Relaxed structures: Rb2LaBiS4

In Rb2LaBiS4, every Rb atom was replaced by Na, K or Cs. Each began in the structure of Rb2LaBiS4, and the atoms and the lattice relaxed within its symmetry.

Rb2LaBiS4 (P2/m), relaxed in PBEsol+D3(BJ) (GPAW):
{"group": "P2/m", "cell": {"a": 7.172, "b": 4.144, "c": 7.826, "beta": 107.76}, "sites": [["Bi", "1g", 0.5, 0, 0.5], ["La", "1f", 0, 0.5, 0.5], ["Rb", "1a", 0, 0, 0], ["Rb", "1e", 0.5, 0.5, 0], ["S", "2m", 0.2383, 0, 0.705], ["S", "2n", 0.2678, 0.5, 0.2946]]}

Rb2LaBiS4 (P2/m), relaxed in r2SCAN0 (our DFT code):
{"group": "P2/m", "cell": {"a": 7.31, "b": 4.225, "c": 8.039, "beta": 107.63}, "sites": [["Bi", "1g", 0.5, 0, 0.5], ["La", "1f", 0, 0.5, 0.5], ["Rb", "1a", 0, 0, 0], ["Rb", "1e", 0.5, 0.5, 0], ["S", "2m", 0.2386, 0, 0.7004], ["S", "2n", 0.2716, 0.5, 0.3004]]}

Na2LaBiS4 (P2/m), relaxed in PBEsol+D3(BJ) (GPAW):
{"group": "P2/m", "cell": {"a": 6.845, "b": 4.058, "c": 7.023, "beta": 109.98}, "sites": [["Bi", "1g", 0.5, 0, 0.5], ["La", "1e", 0.5, 0.5, 0], ["Na", "1a", 0, 0, 0], ["Na", "1f", 0, 0.5, 0.5], ["S", "2m", 0.2563, 0, 0.7479], ["S", "2n", 0.2554, 0.5, 0.2556]]}

Na2LaBiS4 (P2/m), relaxed in r2SCAN0 (our DFT code):
{"group": "P2/m", "cell": {"a": 7.078, "b": 4.124, "c": 7.136, "beta": 109.65}, "sites": [["Bi", "1g", 0.5, 0, 0.5], ["La", "1e", 0.5, 0.5, 0], ["Na", "1a", 0, 0, 0], ["Na", "1f", 0, 0.5, 0.5], ["S", "2m", 0.2626, 0, 0.7483], ["S", "2n", 0.2632, 0.5, 0.2597]]}

Na2LaBiS4 (P2/m), relaxed in HSE06 (VASP):
{"group": "P2/m", "cell": {"a": 7.11, "b": 4.128, "c": 7.139, "beta": 109.56}, "sites": [["Bi", "1g", 0.5, 0, 0.5], ["La", "1e", 0.5, 0.5, 0], ["Na", "1a", 0, 0, 0], ["Na", "1f", 0, 0.5, 0.5], ["S", "2m", 0.2646, 0, 0.7497], ["S", "2n", 0.2646, 0.5, 0.2596]]}

Na2LaBiS4 (P2/m), relaxed in LDA (CP2K):
{"group": "P2/m", "cell": {"a": 6.939, "b": 4.08, "c": 7.051, "beta": 109.83}, "sites": [["Bi", "1g", 0.5, 0, 0.5], ["La", "1e", 0.5, 0.5, 0], ["Na", "1a", 0, 0, 0], ["Na", "1f", 0, 0.5, 0.5], ["S", "2m", 0.2589, 0, 0.7491], ["S", "2n", 0.2576, 0.5, 0.2562]]}

K2LaBiS4 (P2/m), relaxed in PBEsol (our DFT code):
{"group": "P2/m", "cell": {"a": 7.215, "b": 4.173, "c": 7.659, "beta": 108.3}, "sites": [["Bi", "1g", 0.5, 0, 0.5], ["K", "1a", 0, 0, 0], ["K", "1e", 0.5, 0.5, 0], ["La", "1f", 0, 0.5, 0.5], ["S", "2m", 0.2403, 0, 0.7112], ["S", "2n", 0.2656, 0.5, 0.2882]]}

K2LaBiS4 (P2/m), relaxed in PBEsol+D3(BJ) (GPAW):
{"group": "P2/m", "cell": {"a": 7.128, "b": 4.118, "c": 7.501, "beta": 108.44}, "sites": [["Bi", "1g", 0.5, 0, 0.5], ["K", "1a", 0, 0, 0], ["K", "1e", 0.5, 0.5, 0], ["La", "1f", 0, 0.5, 0.5], ["S", "2m", 0.2423, 0, 0.7164], ["S", "2n", 0.2641, 0.5, 0.2833]]}

K2LaBiS4 (P2/m), relaxed in r2SCAN0 (our DFT code):
{"group": "P2/m", "cell": {"a": 7.263, "b": 4.198, "c": 7.728, "beta": 108.24}, "sites": [["Bi", "1g", 0.5, 0, 0.5], ["K", "1a", 0, 0, 0], ["K", "1e", 0.5, 0.5, 0], ["La", "1f", 0, 0.5, 0.5], ["S", "2m", 0.2423, 0, 0.711], ["S", "2n", 0.2681, 0.5, 0.2899]]}

K2LaBiS4 (P2/m), relaxed in HSE06 (VASP):
{"group": "P2/m", "cell": {"a": 7.271, "b": 4.204, "c": 7.762, "beta": 108.19}, "sites": [["Bi", "1g", 0.5, 0, 0.5], ["K", "1a", 0, 0, 0], ["K", "1e", 0.5, 0.5, 0], ["La", "1f", 0, 0.5, 0.5], ["S", "2m", 0.2409, 0, 0.7092], ["S", "2n", 0.2678, 0.5, 0.2912]]}

K2LaBiS4 (P2/m), relaxed in LDA (CP2K):
{"group": "P2/m", "cell": {"a": 7.164, "b": 4.144, "c": 7.542, "beta": 108.48}, "sites": [["Bi", "1g", 0.5, 0, 0.5], ["K", "1a", 0, 0, 0], ["K", "1e", 0.5, 0.5, 0], ["La", "1f", 0, 0.5, 0.5], ["S", "2m", 0.2415, 0, 0.7158], ["S", "2n", 0.2639, 0.5, 0.2836]]}

Cs2LaBiS4 (P2/m), relaxed in r2SCAN+D4 (our DFT code):
{"group": "P2/m", "cell": {"a": 7.349, "b": 4.251, "c": 8.422, "beta": 106.92}, "sites": [["Bi", "1g", 0.5, 0, 0.5], ["Cs", "1a", 0, 0, 0], ["Cs", "1e", 0.5, 0.5, 0], ["La", "1f", 0, 0.5, 0.5], ["S", "2m", 0.2338, 0, 0.6898], ["S", "2n", 0.2736, 0.5, 0.3102]]}

Cs2LaBiS4 (P2/m), relaxed in r2SCAN0 (our DFT code):
{"group": "P2/m", "cell": {"a": 7.349, "b": 4.248, "c": 8.429, "beta": 106.88}, "sites": [["Bi", "1g", 0.5, 0, 0.5], ["Cs", "1a", 0, 0, 0], ["Cs", "1e", 0.5, 0.5, 0], ["La", "1f", 0, 0.5, 0.5], ["S", "2m", 0.2347, 0, 0.6889], ["S", "2n", 0.2753, 0.5, 0.3118]]}

Cs2LaBiS4 (P2/m), relaxed in HSE06 (VASP):
{"group": "P2/m", "cell": {"a": 7.368, "b": 4.261, "c": 8.416, "beta": 106.97}, "sites": [["Bi", "1g", 0.5, 0, 0.5], ["Cs", "1a", 0, 0, 0], ["Cs", "1e", 0.5, 0.5, 0], ["La", "1f", 0, 0.5, 0.5], ["S", "2m", 0.2337, 0, 0.6883], ["S", "2n", 0.2746, 0.5, 0.3119]]}

Cs2LaBiS4 (P2/m), relaxed in LDA (CP2K):
{"group": "P2/m", "cell": {"a": 7.271, "b": 4.205, "c": 8.178, "beta": 107.24}, "sites": [["Bi", "1g", 0.5, 0, 0.5], ["Cs", "1a", 0, 0, 0], ["Cs", "1e", 0.5, 0.5, 0], ["La", "1f", 0, 0.5, 0.5], ["S", "2m", 0.2335, 0, 0.6935], ["S", "2n", 0.2709, 0.5, 0.3059]]}

Cs2LaBiS4 (P2/m), held on the lattice of Rb2LaBiS4, relaxed in r2SCAN (our DFT code):
{"group": "P2/m", "cell": {"a": 7.336, "b": 4.244, "c": 8.055, "beta": 107.68}, "sites": [["Bi", "1g", 0.5, 0, 0.5], ["Cs", "1a", 0, 0, 0], ["Cs", "1e", 0.5, 0.5, 0], ["La", "1f", 0, 0.5, 0.5], ["S", "2m", 0.235, 0, 0.6929], ["S", "2n", 0.2724, 0.5, 0.3067]]}

Cs2LaBiS4 (P2/m), held on the lattice of Rb2LaBiS4, relaxed in PBEsol (our DFT code):
{"group": "P2/m", "cell": {"a": 7.262, "b": 4.2, "c": 7.947, "beta": 107.73}, "sites": [["Bi", "1g", 0.5, 0, 0.5], ["Cs", "1a", 0, 0, 0], ["Cs", "1e", 0.5, 0.5, 0], ["La", "1f", 0, 0.5, 0.5], ["S", "2m", 0.2344, 0, 0.6941], ["S", "2n", 0.2709, 0.5, 0.3048]]}

Cs2LaBiS4 (P2/m), held on the lattice of Rb2LaBiS4, relaxed in PBEsol+D3(BJ) (GPAW):
{"group": "P2/m", "cell": {"a": 7.172, "b": 4.144, "c": 7.827, "beta": 107.75}, "sites": [["Bi", "1g", 0.5, 0, 0.5], ["Cs", "1a", 0, 0, 0], ["Cs", "1e", 0.5, 0.5, 0], ["La", "1f", 0, 0.5, 0.5], ["S", "2m", 0.2356, 0, 0.6969], ["S", "2n", 0.2701, 0.5, 0.3021]]}

Cs2LaBiS4 (P2/m), held on the lattice of Rb2LaBiS4, relaxed in r2SCAN0 (our DFT code):
{"group": "P2/m", "cell": {"a": 7.31, "b": 4.225, "c": 8.039, "beta": 107.63}, "sites": [["Bi", "1g", 0.5, 0, 0.5], ["Cs", "1a", 0, 0, 0], ["Cs", "1e", 0.5, 0.5, 0], ["La", "1f", 0, 0.5, 0.5], ["S", "2m", 0.2362, 0, 0.6929], ["S", "2n", 0.2737, 0.5, 0.3073]]}

Cs2LaBiS4 (P2/m), held on the lattice of Rb2LaBiS4, relaxed in HSE06 (VASP):
{"group": "P2/m", "cell": {"a": 7.32, "b": 4.234, "c": 8.056, "beta": 107.64}, "sites": [["Bi", "1g", 0.5, 0, 0.5], ["Cs", "1a", 0, 0, 0], ["Cs", "1e", 0.5, 0.5, 0], ["La", "1f", 0, 0.5, 0.5], ["S", "2m", 0.235, 0, 0.6919], ["S", "2n", 0.2731, 0.5, 0.308]]}

Cs2LaBiS4 (P2/m), held on the lattice of Rb2LaBiS4, relaxed in LDA (CP2K):
{"group": "P2/m", "cell": {"a": 7.216, "b": 4.174, "c": 7.846, "beta": 107.87}, "sites": [["Bi", "1g", 0.5, 0, 0.5], ["Cs", "1a", 0, 0, 0], ["Cs", "1e", 0.5, 0.5, 0], ["La", "1f", 0, 0.5, 0.5], ["S", "2m", 0.235, 0, 0.6968], ["S", "2n", 0.2698, 0.5, 0.3022]]}
